Relaxed structures: Cu5Al4

In Cu5Al4, every Al atom was replaced by In or Sn. Each began in the structure of Cu5Al4, and the atoms and the lattice relaxed within its symmetry.

Cu5In4 (I4/mmm), unstable to distortion according to a learned potential, relaxed in PBEsol (VASP):
{"group": "I4/mmm", "cell": {"a": 8.54, "c": 4.027}, "sites": [["Cu", "2a", 0, 0, 0], ["Cu", "8h", 0.152, 0.152, 0.5], ["In", "8i", 0, 0.3073, 0]]}

Cu5Sn4 (I4/mmm), unstable to distortion according to a learned potential, relaxed in PBEsol (VASP):
{"group": "I4/mmm", "cell": {"a": 8.809, "c": 4.01}, "sites": [["Cu", "2a", 0, 0, 0], ["Cu", "8h", 0.1454, 0.1454, 0.5], ["Sn", "8i", 0, 0.3003, 0]]}

Cu5Sn4 (I4/mmm), held on the lattice of Cu5Al4, relaxed in r2SCAN (VASP):
{"group": "I4/mmm", "cell": {"a": 7.864, "c": 3.746}, "sites": [["Cu", "2a", 0, 0, 0], ["Cu", "8h", 0.1583, 0.1583, 0.5], ["Sn", "8i", 0, 0.3063, 0]]}

Cu5Sn4 (I4/mmm), held on the lattice of Cu5Al4, relaxed in PBEsol (VASP):
{"group": "I4/mmm", "cell": {"a": 7.875, "c": 3.739}, "sites": [["Cu", "2a", 0, 0, 0], ["Cu", "8h", 0.1583, 0.1583, 0.5], ["Sn", "8i", 0, 0.3064, 0]]}
